Relaxed structures: InGa7PAs7

Biaxial strain was applied to InGa7PAs7 in the (001) plane. Positive strain is tensile. Indices refer to the conventional cell of the ordered crystal (Cm). The atoms and the rest of the lattice relaxed, so that the only stress is the imposed one.

InGa7PAs7 (Cm), relaxed in PBE (VASP):
{"group": "Cm", "cell": {"a": 27.739, "b": 4.07, "c": 7.051, "beta": 104.71}, "sites": [["As", "2a", 0.0293, 0, 0.3626], ["As", "2a", 0.0303, 0.5, 0.8633], ["As", "2a", 0.1518, 0.5, 0.3188], ["As", "2a", 0.1561, 0, 0.8227], ["As", "2a", 0.2842, 0.5, 0.1022], ["As", "2a", 0.2861, 0, 0.6349], ["As", "2a", 0.4065, 0.5, 0.5726], ["Ga", "2a", 0.1224, 0, 0.4576], ["Ga", "2a", 0.1235, 0.5, 0.9553], ["Ga", "2a", 0.2501, 0, 0.9162], ["Ga", "2a", 0.3777, 0.5, 0.2015], ["Ga", "2a", 0.3785, 0, 0.722], ["Ga", "2a", 0.4979, 0, 0.1645], ["Ga", "2a", 0.4992, 0.5, 0.6658], ["In", "2a", 0.2504, 0.5, 0.4164], ["P", "2a", 0.4079, 0, 0.0757]]}

InGa7PAs7 (Cm), +1% biaxial strain in the (001) plane, relaxed in PBE (VASP):
{"group": "Cm", "cell": {"a": 27.878, "b": 4.111, "c": 7.021, "beta": 104.0}, "sites": [["As", "2a", 0.0293, 0, 0.6974], ["As", "2a", 0.0303, 0.5, 0.1985], ["As", "2a", 0.1518, 0.5, 0.9824], ["As", "2a", 0.1563, 0, 0.4875], ["As", "2a", 0.2843, 0.5, 0.4675], ["As", "2a", 0.2862, 0, 0.9392], ["As", "2a", 0.4067, 0.5, 0.2389], ["Ga", "2a", 0.1222, 0, 0.7869], ["Ga", "2a", 0.1235, 0.5, 0.2916], ["Ga", "2a", 0.2502, 0, 0.5849], ["Ga", "2a", 0.3777, 0.5, 0.5539], ["Ga", "2a", 0.3783, 0, 0.0352], ["Ga", "2a", 0.4978, 0, 0.8319], ["Ga", "2a", 0.4992, 0.5, 0.3331], ["In", "2a", 0.2502, 0.5, 0.0846], ["P", "2a", 0.4079, 0, 0.7386]]}

InGa7PAs7 (Cm), +2% biaxial strain in the (001) plane, relaxed in PBE (VASP):
{"group": "Cm", "cell": {"a": 28.012, "b": 4.152, "c": 6.993, "beta": 103.26}, "sites": [["As", "2a", 0.0293, 0, 0.6985], ["As", "2a", 0.0304, 0.5, 0.1996], ["As", "2a", 0.1519, 0.5, 0.9799], ["As", "2a", 0.1564, 0, 0.4853], ["As", "2a", 0.2843, 0.5, 0.4688], ["As", "2a", 0.2862, 0, 0.9411], ["As", "2a", 0.4069, 0.5, 0.2374], ["Ga", "2a", 0.1221, 0, 0.7863], ["Ga", "2a", 0.1235, 0.5, 0.2912], ["Ga", "2a", 0.2503, 0, 0.586], ["Ga", "2a", 0.3777, 0.5, 0.554], ["Ga", "2a", 0.3782, 0, 0.0355], ["Ga", "2a", 0.4977, 0, 0.8324], ["Ga", "2a", 0.4992, 0.5, 0.3336], ["In", "2a", 0.25, 0.5, 0.085], ["P", "2a", 0.408, 0, 0.7373]]}

InGa7PAs7 (Cm), +3% biaxial strain in the (001) plane, relaxed in PBE (VASP):
{"group": "Cm", "cell": {"a": 28.146, "b": 4.192, "c": 6.967, "beta": 102.52}, "sites": [["As", "2a", 0.0293, 0, 0.6996], ["As", "2a", 0.0304, 0.5, 0.2007], ["As", "2a", 0.1519, 0.5, 0.9776], ["As", "2a", 0.1565, 0, 0.4833], ["As", "2a", 0.2843, 0.5, 0.4699], ["As", "2a", 0.2862, 0, 0.9428], ["As", "2a", 0.407, 0.5, 0.236], ["Ga", "2a", 0.122, 0, 0.7859], ["Ga", "2a", 0.1234, 0.5, 0.291], ["Ga", "2a", 0.2504, 0, 0.5869], ["Ga", "2a", 0.3777, 0.5, 0.5541], ["Ga", "2a", 0.3782, 0, 0.0359], ["Ga", "2a", 0.4976, 0, 0.8328], ["Ga", "2a", 0.4991, 0.5, 0.334], ["In", "2a", 0.2499, 0.5, 0.0853], ["P", "2a", 0.408, 0, 0.7361]]}

InGa7PAs7 (Cm), +3% biaxial strain in the (001) plane, other dimensions held, relaxed in PBE (VASP):
{"group": "Cm", "cell": {"a": 28.377, "b": 4.192, "c": 7.065, "beta": 103.6}, "sites": [["As", "2a", 0.0293, 0, 0.6985], ["As", "2a", 0.0304, 0.5, 0.1996], ["As", "2a", 0.1519, 0.5, 0.9809], ["As", "2a", 0.1563, 0, 0.4862], ["As", "2a", 0.2842, 0.5, 0.4682], ["As", "2a", 0.2861, 0, 0.9412], ["As", "2a", 0.4069, 0.5, 0.2376], ["Ga", "2a", 0.1221, 0, 0.7867], ["Ga", "2a", 0.1235, 0.5, 0.2912], ["Ga", "2a", 0.2505, 0, 0.586], ["Ga", "2a", 0.3776, 0.5, 0.5534], ["Ga", "2a", 0.3782, 0, 0.035], ["Ga", "2a", 0.4977, 0, 0.8321], ["Ga", "2a", 0.4992, 0.5, 0.3334], ["In", "2a", 0.2501, 0.5, 0.0842], ["P", "2a", 0.4079, 0, 0.7379]]}
